Relaxed structures: Hf4ZrBN4

In Hf4ZrBN4, every Zr atom was replaced by Ti or Sn. Each began in the structure of Hf4ZrBN4, and the atoms and the lattice relaxed within its symmetry.

Hf4ZrBN4 (I4/m), relaxed in revTPSS (VASP):
{"group": "I4/m", "cell": {"a": 7.257, "c": 4.562}, "sites": [["B", "2b", 0, 0, 0.5], ["Hf", "8h", 0.0994, 0.6988, 0.5], ["N", "8h", 0.1029, 0.6952, 0], ["Zr", "2a", 0, 0, 0]]}

Hf4ZrBN4 (I4/m), relaxed in SCAN+rVV10 (VASP):
{"group": "I4/m", "cell": {"a": 7.237, "c": 4.544}, "sites": [["B", "2b", 0, 0, 0.5], ["Hf", "8h", 0.0981, 0.7, 0.5], ["N", "8h", 0.1031, 0.694, 0], ["Zr", "2a", 0, 0, 0]]}

Hf4ZrBN4 (I4/m), relaxed in vdW-DF2 (SIESTA):
{"group": "I4/m", "cell": {"a": 7.445, "c": 4.668}, "sites": [["B", "2b", 0, 0, 0.5], ["Hf", "8h", 0.096, 0.7025, 0.5], ["N", "8h", 0.1031, 0.6943, 0], ["Zr", "2a", 0, 0, 0]]}

Hf4TiBN4 (I4/m), relaxed in PBEsol (VASP):
{"group": "I4/m", "cell": {"a": 7.146, "c": 4.462}, "sites": [["B", "2b", 0, 0, 0.5], ["Hf", "8h", 0.1019, 0.6989, 0.5], ["N", "8h", 0.102, 0.7001, 0], ["Ti", "2a", 0, 0, 0]]}

Hf4TiBN4 (I4/m), relaxed in revTPSS (VASP):
{"group": "I4/m", "cell": {"a": 7.176, "c": 4.482}, "sites": [["B", "2b", 0, 0, 0.5], ["Hf", "8h", 0.1012, 0.6996, 0.5], ["N", "8h", 0.1019, 0.6999, 0], ["Ti", "2a", 0, 0, 0]]}

Hf4TiBN4 (I4/m), relaxed in SCAN+rVV10 (VASP):
{"group": "I4/m", "cell": {"a": 7.159, "c": 4.461}, "sites": [["B", "2b", 0, 0, 0.5], ["Hf", "8h", 0.1006, 0.7008, 0.5], ["N", "8h", 0.1024, 0.6987, 0], ["Ti", "2a", 0, 0, 0]]}

Hf4TiBN4 (I4/m), relaxed in vdW-DF2 (SIESTA):
{"group": "I4/m", "cell": {"a": 7.378, "c": 4.578}, "sites": [["B", "2b", 0, 0, 0.5], ["Hf", "8h", 0.0993, 0.7035, 0.5], ["N", "8h", 0.1029, 0.6977, 0], ["Ti", "2a", 0, 0, 0]]}

Hf4SnBN4 (I4/m), relaxed in PBEsol (VASP):
{"group": "I4/m", "cell": {"a": 7.407, "c": 4.458}, "sites": [["B", "2b", 0, 0, 0.5], ["Hf", "8h", 0.1069, 0.6948, 0.5], ["N", "8h", 0.105, 0.6849, 0], ["Sn", "2a", 0, 0, 0]]}

Hf4SnBN4 (I4/m), relaxed in revTPSS (VASP):
{"group": "I4/m", "cell": {"a": 7.416, "c": 4.481}, "sites": [["B", "2b", 0, 0, 0.5], ["Hf", "8h", 0.1065, 0.6958, 0.5], ["N", "8h", 0.1039, 0.6876, 0], ["Sn", "2a", 0, 0, 0]]}

Hf4SnBN4 (I4/m), relaxed in SCAN+rVV10 (VASP):
{"group": "I4/m", "cell": {"a": 7.42, "c": 4.46}, "sites": [["B", "2b", 0, 0, 0.5], ["Hf", "8h", 0.1065, 0.6961, 0.5], ["N", "8h", 0.1055, 0.6833, 0], ["Sn", "2a", 0, 0, 0]]}

Hf4SnBN4 (I4/m), relaxed in vdW-DF2 (SIESTA):
{"group": "I4/m", "cell": {"a": 7.705, "c": 4.608}, "sites": [["B", "2b", 0, 0, 0.5], ["Hf", "8h", 0.1031, 0.698, 0.5], ["N", "8h", 0.1083, 0.677, 0], ["Sn", "2a", 0, 0, 0]]}
